Crystal record: Pd3AgCu2 (P4/mmm)

The starting structure is a calculated one from the Alexandria database (agm003420777).

Method
Structure relaxed by r2SCAN in a DFT program. Relaxed separately: the hybrid HSE06.

Computing times, on virtual CPUs of a shared Intel Xeon server
Method | k-points | One run
r2SCAN | 12×12×4 | 88 s on 1 CPU
r2SCAN+SOC | 12×12×4 | 92 s on 4 CPUs
HSE06 | 10×10×3 | 50 s on 4 CPUs
HISS+SOC | 10×10×3 | 2.7 min on 16 CPUs
One run is the wall time to compute the 6-atom cell from scratch, at fixed geometry with those k-points, plus any analysis of its bands, orbitals and charges, which differs between methods.

The plasma energy is the unscreened one, from the bands' slopes on the Fermi surface, which was sampled on a fine grid of its own, and not on the k-mesh. It is not the plasmon's energy, which is shifted by transitions between bands. Among metals that have been measured, Drude fits to optical data mostly come within 10% of such values for simple and noble metals. They are up to about 40% lower for transition metals and their compounds, and lower still for strongly correlated ones. The mean over directions is a root mean square. The resistivity is only the part that phonons cause in a perfect, ordered crystal, by the Boltzmann equation with harmonic phonons and no thermal expansion. In tests, half of 74 compounds measured 1.1 to 2 times r2SCAN's value, or 1.2 to 2.1 times PBEsol's, in part from their defects. A quarter measured more, carbides often several times as much, and a few about a third less than was computed. The mean over directions is the inverse of the mean conductivity, and is near a polycrystal's value. HSE06 tends to make a metal's bands too wide and its moments too large, so a GGA is often nearer to measurement.

Structure
The crystal is tetragonal (P4/mmm). Its primitive cell in POSCAR format:
Pd3AgCu2
1.0
2.964 0 0
0 2.964 0
0 0 9.6947
Cu Pd Ag
2 3 1
Direct
0.5 0.5 0.1548
0.5 0.5 0.8452
0 0 0
0 0 0.3085
0 0 0.6915
0.5 0.5 0.5

Properties
Property | Method and value
Formation energy (eV/atom) | r2SCAN gives −0.100, HSE06 gives −0.177
Volume per atom (Å³) | r2SCAN gives 14.20, HSE06 gives 14.46
Resistivity from phonons at 300 K (mean over directions), in μΩ cm | r2SCAN gives 3.53
Drude plasma energy (mean over directions), in eV | r2SCAN gives 5.46

It has no band gap in r2SCAN, and the states at the Fermi level are mainly Pd d and Cu d. It has none in HSE06 or HISS+SOC either. PBEsol in a DFT program disagrees on the resistivity from phonons at 300 K (mean over directions), giving 4.69 μΩ cm. The force field EAM has no result, as it relaxes the crystal to another structure.

Stability
At 0 K, r2SCAN finds no imaginary vibration in a supercell of 192 atoms.